Computed properties of CsTlZrF6 (P312)

The starting structure is a calculated one from the Alexandria database (agm005088213).

Our DFT code relaxed the cell in r2SCAN, with our DFT code's soft PAW datasets, plane waves to 500 eV, Gaussian smearing of 0.02 eV. That geometry also served for the hybrid HSE06 (VASP). A copy was also relaxed with PBEsol (our DFT code) and the machine-learned potential PET-MAD-S 1.6.

Computing times, on virtual CPUs of a shared AMD EPYC server
Method | k-points | One run
r2SCAN (our DFT code) | 4×4×4 | 39 s on 1 CPU
PBEsol (our DFT code) | 4×4×4 | 20 s on 1 CPU
rSCAN (GPAW) | 4×4×4 | not given
B3PW91 (VASP) | 2×2×2 | not given
HSE06 (VASP) | 2×2×2 | not given
HSE06+BSE (VASP) | 4×4×4 | not given
PET-MAD-S 1.6 | n/a | under 1 s on 1 CPU
One run is the wall time to compute the 9-atom cell from scratch, at fixed geometry with those k-points, plus any analysis of its bands, orbitals and charges, which differs between methods. The time of a method with +BSE in its name includes its semilocal bands and screening, but not the run whose gap it borrows.

Spin-orbit coupling is left out of the properties listed below, though the crystal holds Tl.

{"space_group": "P312 (No. 149)", "abc_angstrom": [6.648, 6.648, 5.589], "angles": [90, 90, 120], "sites": [["F", "6l", 0.6635, 0.0797, 0.2979], ["Zr", "1f", 0.6667, 0.3333, 0.5], ["Cs", "1a", 0, 0, 0], ["Tl", "1d", 0.3333, 0.6667, 0.5]]}

Cs has 6 F at 3.04 Å; Zr has 6 F at 2.02 Å; Tl has 6 F at 2.76 Å.

At 0 K, r2SCAN finds it unstable, with imaginary vibration at the zone centre (down to 35i cm⁻¹).

Property | r2SCAN | HSE06 | PBEsol | PET-MAD-S 1.6
Band gap (eV) | 5.55 | 6.30 | 5.18 | n/a
Formation energy (eV/atom) | −3.379 | n/a | −3.140 | −3.405
Volume per atom (Å³) | 23.77 | n/a | 23.76 | 23.50
Bulk modulus (GPa) | n/a | n/a | 15 | 16
Harmonic-mean electron mass (m_e) | 1.337 | n/a | 1.375 | n/a
Mean electronic permittivity | 2.14 | n/a | 2.22 | n/a
Shear modulus (GPa) | n/a | n/a | 5 | 6

In r2SCAN the gap is indirect; the valence edge is mainly Tl s and F p; the conduction edge is mainly Tl p. Excitons were added by the Bethe-Salpeter equation (HSE06+BSE, in VASP), on PBEsol bands moved rigidly to the gap of HSE06. In tests, such excitons' binding energies lay up to 35% above those of published calculations. The ions are held still. In a polar crystal their screening weakens the real binding, at times severalfold if it is well under 1 eV. The equation's k-mesh and limited bands can put its refractive index 5% off, or 10% near the absorption edge. HSE06's gap is often 1 to 3 eV too narrow in a wide-gap crystal, and about 1 eV in a thin film, which puts the excitons too low by as much, and an index up to 15% too high. In HSE06+BSE, the lowest direct exciton's binding energy is 1.81 eV, the lowest bright exciton's energy is 4.65 eV and the mean refractive index at 589 nm is 1.66. The binding energy counts from the smallest direct gap, and that exciton is bright.